Crystal record: Li3Ni2NbO6 (C2/m)

The starting structure is that of Li5ReO6 (C2/m), with the Li on one of its sites replaced by Ni, and Re replaced by Nb.

Method
VASP relaxed the atoms and the lattice in PBE+U, with PBE PAW potentials (Li_sv, O, Ni_pv, Nb_pv), a 520 eV cutoff, Gaussian smearing of 0.05 eV, U = 6.2 eV on Ni d and 5×5×3 k-points along the computed cell's own vectors. r2SCAN was run once at that geometry, with no U, from the same starting spins. The spins are collinear and spin–orbit coupling is left out, so no moment has an orbital part. An atom's moment is the part within a sphere round it, so the atoms' moments needn't add up to the cell's. In a test, such moments on V to Ni lay typically 0.2 to 0.4 μB from measured ordered moments. In a test, a search of spin orders like the one below ended with antiparallel spins for three in four known antiferromagnets, and with parallel ones for seven in eight ferromagnets.

Computing times, on virtual CPUs of a shared Intel Xeon server
Method | k-points | Work | Runs | Total CPU time
PBE+U (VASP) | 5×5×3 | 1 cell of 24 atoms, relaxed | 6 | 94 min
r2SCAN (VASP) | 5×5×3 | 1 cell of 24 atoms, fixed geometry | 1 | 52 min
A total includes any relaxation, mostly from another method's geometry, and further runs for band edges, spin states, other properties or references, whose cells and meshes can differ.

The PBE+U formation energy is against the pure elements, each relaxed by the same method but with no U on Ni. It includes the fitted corrections of Wang et al. (2021) that the Materials Project uses: −0.687 eV for each O and −2.541 eV for each Ni. In a test on known compounds, such values lay typically 0.05 eV per atom from measured enthalpies, and over 0.18 in one case of ten. It doesn't show whether the crystal is stable against other compounds.

Structure
The crystal is monoclinic (C2/m). Its 24-atom cell in JSON:
{"lattice_angstrom": [[-2.6442, -4.4048, 0.0389], [-2.6442, 4.4048, 0.0389], [-1.5476, 0.0, -9.6114]], "species": ["Li", "Li", "Li", "Li", "Li", "Li", "O", "O", "O", "O", "O", "O", "O", "O", "O", "O", "O", "O", "Ni", "Ni", "Ni", "Ni", "Nb", "Nb"], "fractional": [[0.6623, 0.3377, 0.0], [0.3377, 0.6623, 0.0], [0.75, 0.75, 0.75], [0.1623, 0.8377, 0.5], [0.8377, 0.1623, 0.5], [0.25, 0.25, 0.25], [0.4513, 0.7754, 0.6251], [0.7754, 0.4513, 0.6251], [0.7246, 0.0487, 0.8749], [0.0487, 0.7246, 0.8749], [0.3489, 0.3489, 0.8818], [0.1511, 0.1511, 0.6182], [0.9513, 0.2754, 0.1251], [0.2754, 0.9513, 0.1251], [0.2246, 0.5487, 0.3749], [0.5487, 0.2246, 0.3749], [0.8489, 0.8489, 0.3818], [0.6511, 0.6511, 0.1182], [0.0763, 0.4237, 0.75], [0.4237, 0.0763, 0.75], [0.5763, 0.9237, 0.25], [0.9237, 0.5763, 0.25], [0.0, 0.0, 0.0], [0.5, 0.5, 0.5]]}

Spin moments in μB, in the same order of atoms:
PBE+U: 0.00 0.00 0.00 0.00 0.00 0.00 0.05 0.05 0.05 0.05 0.06 0.06 −0.05 −0.05 −0.05 −0.05 −0.06 −0.06 1.77 1.77 −1.77 −1.77 0.00 0.00
r2SCAN: 0.00 0.00 0.00 0.00 0.00 0.00 0.09 0.09 0.09 0.09 0.10 0.10 −0.09 −0.09 −0.09 −0.09 −0.10 −0.10 1.65 1.65 −1.65 −1.65 0.00 0.00

Results
Net spin moment of the 24-atom cell: PBE+U gives 0.00 μB, r2SCAN gives 0.00 μB
Formation energy: PBE+U gives −2.214 eV/atom
Volume: PBE+U gives 9.35 Å³ per atom

In PBE+U the state given has antiparallel spins that cancel, and a gap at the computed k-points. Its spins started with sizes of 3 μB on Ni. The cell was doubled to hold this order. The crystal was first relaxed from a start with parallel spins, and two other patterns of signs were then tried at that geometry. The lower lay 4 meV per atom of Ni below the first state, so it was relaxed in its turn and is the one given. The first had parallel spins, with a net moment of 8.00 μB for this cell. So small a difference leaves the true order open. The relaxation kept the symmetry of the atoms and their starting spins. Any distortions of under 0.02 Å were then averaged out.